Relaxed structures: HfPdZn4

In HfPdZn4, every Pd atom was replaced by Cu or Pt. Each began in the structure of HfPdZn4, and the atoms and the lattice relaxed within its symmetry.

HfCuZn4 (P6/mmm), relaxed in PBEsol:
{"group": "P6/mmm", "cell": {"a": 4.199, "c": 5.729}, "sites": [["Cu", "1b", 0, 0, 0.5], ["Hf", "1a", 0, 0, 0], ["Zn", "4h", "1/3", "2/3", 0.2665]]}

HfPtZn4 (P6/mmm), relaxed in PBEsol:
{"group": "P6/mmm", "cell": {"a": 4.28, "c": 5.629}, "sites": [["Hf", "1a", 0, 0, 0], ["Pt", "1b", 0, 0, 0.5], ["Zn", "4h", "1/3", "2/3", 0.2625]]}

HfCuZn4 (P6/mmm), held on the lattice of HfPdZn4, relaxed in r2SCAN:
{"group": "P6/mmm", "cell": {"a": 4.278, "c": 5.742}, "sites": [["Cu", "1b", 0, 0, 0.5], ["Hf", "1a", 0, 0, 0], ["Zn", "4h", "1/3", "2/3", 0.2634]]}

HfCuZn4 (P6/mmm), held on the lattice of HfPdZn4, relaxed in PBEsol:
{"group": "P6/mmm", "cell": {"a": 4.26, "c": 5.692}, "sites": [["Cu", "1b", 0, 0, 0.5], ["Hf", "1a", 0, 0, 0], ["Zn", "4h", "1/3", "2/3", 0.2631]]}
